Rh3Ni3Cu2Al8 (P4/mmm)

The starting structure is that of NiAl (Pm-3m), with 3/8 of the Ni replaced by Rh and 1/4 of the Ni replaced by Cu in one ordered arrangement.

Structure relaxed by r2SCAN in our DFT code. Relaxed separately: the hybrid HSE06 (our DFT code) and PBEsol (our DFT code).

Computing times, on virtual CPUs of a shared AMD EPYC server
Method | k-points | One run
r2SCAN (our DFT code) | 8×8×3 | 69 s on 1 CPU
PBEsol (our DFT code) | 8×8×3 | 41 s on 1 CPU
SCAN (VASP) | 8×8×3 | not given
HSE06 (our DFT code) | 8×8×3 | 1.8 min on 8 CPUs
HSEsol (our DFT code) | 8×8×3 | 48 s on 8 CPUs
One run is the wall time to compute the 16-atom cell from scratch, at fixed geometry with those k-points, plus any analysis of its bands, orbitals and charges, which differs between methods.

The properties listed below are for a state with no moment on Ni. HSE06 tends to make a metal's bands too wide and its moments too large, so a GGA is often nearer to measurement. The density of states is a broadened average over interpolated bands, and can be 20% or more from the value at the Fermi level itself.

The crystal is tetragonal (P4/mmm). Its primitive cell in POSCAR format:
Rh3Ni3Cu2Al8
1.0
4.1537 0 0
0 4.1537 0
0 0 11.7057
Al Ni Cu Rh
8 3 2 3
Direct
0 0.5 0.3751
0 0.5 0.6249
0 0.5 0.8705
0 0.5 0.1295
0.5 0 0.3751
0.5 0 0.6249
0.5 0 0.8705
0.5 0 0.1295
0.5 0.5 0.2513
0.5 0.5 0.5
0.5 0.5 0.7487
0 0 0.2528
0 0 0.7472
0 0 0.5
0 0 0
0.5 0.5 0

At 0 K, PBEsol finds no imaginary vibration at the zone centre.

Formation energy (eV/atom): r2SCAN gives −0.734, HSE06 gives −0.814, PBEsol gives −0.701
Volume per atom (Å³): r2SCAN gives 12.62, HSE06 gives 12.65, PBEsol gives 12.58
Bulk modulus (GPa): r2SCAN gives 178, HSE06 gives 172, PBEsol gives 175
Density of states within 0.4 eV of E_F (states/eV per atom): r2SCAN gives 0.36, HSE06 gives 0.28, PBEsol gives 0.38
Shear modulus (GPa): r2SCAN gives 85, PBEsol gives 79
Debye temperature from elasticity (K): r2SCAN gives 504, PBEsol gives 487

It has no band gap in r2SCAN. It has none in HSE06 or HSEsol either.